Relaxed structures: TaMo7N8

One point defect at a time was put into TaMo7N8: Mo vacancy (site 1 of 5); Mo vacancy (site 3 of 5); Mo vacancy (site 4 of 5). The perfect cell has 32 atoms. Its lattice was held, and the atoms relaxed.

TaMo7N8 (Cm), relaxed in PBEsol:
{"group": "Cm", "cell": {"a": 9.88, "b": 5.693, "c": 5.644, "beta": 90.01}, "sites": [["Mo", "2a", 0.0059, 0, 0.9879], ["Mo", "2a", 0.4888, 0, 0.4916], ["Mo", "2a", 0.4975, 0.5, 0.4886], ["Mo", "4b", 0.2466, 0.2618, 0.9922], ["Mo", "4b", 0.2561, 0.2388, 0.4918], ["N", "2a", 0.1643, 0.5, 0.7257], ["N", "2a", 0.1682, 0, 0.742], ["N", "2a", 0.3314, 0, 0.2294], ["N", "2a", 0.3353, 0.5, 0.2424], ["N", "4b", 0.0831, 0.252, 0.2483], ["N", "4b", 0.4165, 0.2518, 0.7452], ["Ta", "2a", 0.0038, 0.5, 0.9916]]}

A neutral Mo vacancy (site 1 of 5) in TaMo7N8 (Cm), 32-atom cell, relaxed in PBEsol:
31
Lattice="0 5.693 0 4.9398 -2.8465 0.0006 -0.0014 0 -11.2871" pbc="T T T"
Mo 2.502 1.468 -11.213
Mo 4.884 2.846 -11.213
Mo 2.502 4.225 -11.213
Ta 0.002 2.846 -11.107
N 1.647 0 -9.889
N 4.1 -1.454 -9.773
N 4.1 1.454 -9.773
N 1.684 2.846 -9.777
Mo 2.424 -1.343 -8.409
Mo 0.097 0 -8.41
Mo 2.424 1.343 -8.409
N 3.297 2.846 -7.101
N 3.276 0 -7.009
N 0.838 1.406 -7.007
N 0.838 4.287 -7.007
Ta 0.001 2.846 -5.737
Mo 2.506 1.479 -5.596
Mo 4.876 2.846 -5.596
Mo 2.506 4.214 -5.596
N 1.648 0 -4.263
N 4.125 -1.412 -4.169
N 4.125 1.412 -4.169
N 1.636 2.846 -4.175
Mo 2.424 -1.35 -2.756
Mo 0.094 0 -2.757
Mo 2.424 1.35 -2.756
Mo 0.013 2.846 -2.786
N 3.297 2.846 -1.44
N 3.308 0 -1.334
N 0.822 1.431 -1.327
N 0.822 4.262 -1.327

A neutral Mo vacancy (site 3 of 5) in TaMo7N8 (Cm), 32-atom cell, relaxed in PBEsol:
31
Lattice="0 5.693 0 4.9398 -2.8465 0.0006 -0.0014 0 -11.2871" pbc="T T T"
Mo 0.033 0.07 -11.208
Mo 2.386 1.427 -11.207
Ta 0.019 2.807 -11.212
Mo 2.5 4.211 -11.139
N 4.105 1.434 -9.879
N 4.149 -1.427 -9.771
N 1.632 0.016 -9.811
N 1.625 2.812 -9.77
Mo 4.881 0.093 -8.411
Mo 2.565 1.402 -8.408
Mo 4.904 2.751 -8.408
N 0.816 1.431 -7.082
N 3.282 0.009 -7.009
N 3.3 2.831 -7.021
N 0.816 4.282 -7.01
Mo 2.49 4.226 -5.718
Mo 0.024 0.04 -5.599
Mo 2.417 1.421 -5.599
Ta 0.015 2.815 -5.604
N 4.109 -1.417 -4.155
N 1.648 -0.01 -4.184
N 4.104 1.437 -4.234
N 1.636 2.852 -4.155
Mo 2.447 -1.388 -2.785
Mo 4.885 0.086 -2.76
Mo 2.548 1.395 -2.756
Mo 4.92 2.763 -2.755
N 0.814 1.436 -1.435
N 3.295 2.841 -1.356
N 3.281 -0.013 -1.325
N 0.837 4.272 -1.326

A neutral Mo vacancy (site 4 of 5) in TaMo7N8 (Cm), 32-atom cell, relaxed in PBEsol:
31
Lattice="0 5.693 0 4.9398 -2.8465 0.0006 -0.0014 0 -11.2871" pbc="T T T"
Mo 2.444 1.466 -11.228
Ta 0.034 2.846 -11.224
Mo 2.444 4.227 -11.228
Mo 0.051 0 -11.11
N 4.1 -1.426 -9.819
N 1.662 0 -9.804
N 4.1 1.426 -9.819
N 1.634 2.846 -9.746
Mo 2.536 -1.349 -8.419
Mo 4.828 0 -8.416
Mo 2.536 1.349 -8.419
N 0.845 1.455 -7.058
N 0.845 4.238 -7.058
N 3.273 2.846 -7.014
N 3.28 0 -6.948
Mo 0.067 0 -5.688
Mo 2.424 1.489 -5.62
Ta 0.044 2.846 -5.616
Mo 2.424 4.204 -5.62
N 4.119 -1.438 -4.215
N 1.65 0 -4.181
N 4.119 1.438 -4.215
N 1.628 2.846 -4.106
Mo 2.534 -1.37 -2.784
Mo 4.837 0 -2.78
Mo 2.534 1.37 -2.784
Mo 4.895 2.846 -2.755
N 0.815 1.425 -1.387
N 3.306 2.846 -1.354
N 0.815 4.268 -1.387
N 3.277 0 -1.306
